Relaxed structures: MnVAsSb

Hydrostatic pressure was applied to MnVAsSb. The atoms and the lattice relaxed at each pressure.

MnVAsSb (P3m1), at 2 GPa, spin-polarized, relaxed in PBEsol (GPAW):
{"group": "P3m1", "cell": {"a": 3.607, "c": 5.928}, "sites": [["As", "1b", "1/3", "2/3", 0.26], ["Mn", "1a", 0, 0, 0.4765], ["Sb", "1c", "2/3", "1/3", 0.74], ["V", "1a", 0, 0, 0.0235]]}

MnVAsSb (P3m1), at 4 GPa, spin-polarized, relaxed in PBEsol (GPAW):
{"group": "P3m1", "cell": {"a": 3.574, "c": 5.93}, "sites": [["As", "1b", "1/3", "2/3", 0.2604], ["Mn", "1a", 0, 0, 0.4767], ["Sb", "1c", "2/3", "1/3", 0.7397], ["V", "1a", 0, 0, 0.0232]]}

MnVAsSb (P3m1), at 6 GPa, spin-polarized, relaxed in PBEsol (GPAW):
{"group": "P3m1", "cell": {"a": 3.534, "c": 5.955}, "sites": [["As", "1b", "1/3", "2/3", 0.2607], ["Mn", "1a", 0, 0, 0.477], ["Sb", "1c", "2/3", "1/3", 0.7395], ["V", "1a", 0, 0, 0.0229]]}
